Relaxed structures: Na3Ba3P2Sb

In Na3Ba3P2Sb, a fraction x of the Ba atoms was replaced by Ca. Every composition used one cell of 9 atoms with 3 of these sites, and the atoms and the lattice relaxed.

Na3Ba3P2Sb (P-62m), relaxed in AM05 (VASP):
{"group": "P-62m", "cell": {"a": 8.058, "c": 4.771}, "sites": [["Ba", "3g", 0, 0.4309, 0.5], ["Na", "3f", 0, 0.7472, 0], ["P", "2c", "1/3", "2/3", 0], ["Sb", "1b", 0, 0, 0.5]]}

Na3Ba3P2Sb (P-62m), relaxed in r2SCAN+D4 (our DFT code):
{"group": "P-62m", "cell": {"a": 8.087, "c": 4.799}, "sites": [["Ba", "3g", 0, 0.4325, 0.5], ["Na", "3f", 0, 0.7483, 0], ["P", "2c", "1/3", "2/3", 0], ["Sb", "1b", 0, 0, 0.5]]}

Na3Ba2CaP2Sb (Amm2), relaxed in PBEsol (our DFT code):
{"group": "Amm2", "cell": {"a": 4.648, "b": 13.453, "c": 7.942}, "sites": [["Ba", "4e", 0.5, 0.2162, 0.2193], ["Ca", "2b", 0.5, 0, 0.5754], ["Na", "2a", 0, 0, 0.255], ["Na", "4d", 0, 0.1245, 0.8678], ["P", "4d", 0, 0.1579, 0.5043], ["Sb", "2b", 0.5, 0, 0.9869]]}

Na3Ba2CaP2Sb (Amm2), relaxed in AM05 (VASP):
{"group": "Amm2", "cell": {"a": 4.665, "b": 13.52, "c": 7.977}, "sites": [["Ba", "4e", 0.5, 0.216, 0.2192], ["Ca", "2b", 0.5, 0, 0.5757], ["Na", "2a", 0, 0, 0.2556], ["Na", "4d", 0, 0.1244, 0.8674], ["P", "4d", 0, 0.158, 0.5043], ["Sb", "2b", 0.5, 0, 0.987]]}

Na3Ba2CaP2Sb (Amm2), relaxed in r2SCAN+D4 (our DFT code):
{"group": "Amm2", "cell": {"a": 4.681, "b": 13.56, "c": 8.006}, "sites": [["Ba", "4e", 0.5, 0.2165, 0.2201], ["Ca", "2b", 0.5, 0, 0.5759], ["Na", "2a", 0, 0, 0.2549], ["Na", "4d", 0, 0.1239, 0.8672], ["P", "4d", 0, 0.1571, 0.5044], ["Sb", "2b", 0.5, 0, 0.9859]]}

Na3BaCa2P2Sb (Amm2), relaxed in PBEsol (our DFT code):
{"group": "Amm2", "cell": {"a": 4.541, "b": 13.506, "c": 7.581}, "sites": [["Ba", "2b", 0.5, 0, 0.436], ["Ca", "4e", 0.5, 0.2142, 0.7895], ["Na", "2a", 0, 0, 0.7431], ["Na", "4d", 0, 0.1286, 0.1244], ["P", "4d", 0, 0.1741, 0.5034], ["Sb", "2b", 0.5, 0, 0.9862]]}

Na3BaCa2P2Sb (Amm2), relaxed in AM05 (VASP):
{"group": "Amm2", "cell": {"a": 4.558, "b": 13.559, "c": 7.614}, "sites": [["Ba", "2b", 0.5, 0, 0.4358], ["Ca", "4e", 0.5, 0.2142, 0.7895], ["Na", "2a", 0, 0, 0.7432], ["Na", "4d", 0, 0.1289, 0.1243], ["P", "4d", 0, 0.174, 0.5034], ["Sb", "2b", 0.5, 0, 0.9865]]}

Na3BaCa2P2Sb (Amm2), relaxed in r2SCAN+D4 (our DFT code):
{"group": "Amm2", "cell": {"a": 4.565, "b": 13.602, "c": 7.625}, "sites": [["Ba", "2b", 0.5, 0, 0.4369], ["Ca", "4e", 0.5, 0.2142, 0.7901], ["Na", "2a", 0, 0, 0.7429], ["Na", "4d", 0, 0.1285, 0.1241], ["P", "4d", 0, 0.1748, 0.5033], ["Sb", "2b", 0.5, 0, 0.9853]]}

Na3Ca3P2Sb (P-62m), relaxed in AM05 (VASP):
{"group": "P-62m", "cell": {"a": 7.544, "c": 4.44}, "sites": [["Ca", "3g", 0, 0.4297, 0.5], ["Na", "3f", 0, 0.7419, 0], ["P", "2c", "1/3", "2/3", 0], ["Sb", "1b", 0, 0, 0.5]]}

Na3Ca3P2Sb (P-62m), relaxed in r2SCAN+D4 (our DFT code):
{"group": "P-62m", "cell": {"a": 7.55, "c": 4.444}, "sites": [["Ca", "3g", 0, 0.4296, 0.5], ["Na", "3f", 0, 0.7421, 0], ["P", "2c", "1/3", "2/3", 0], ["Sb", "1b", 0, 0, 0.5]]}
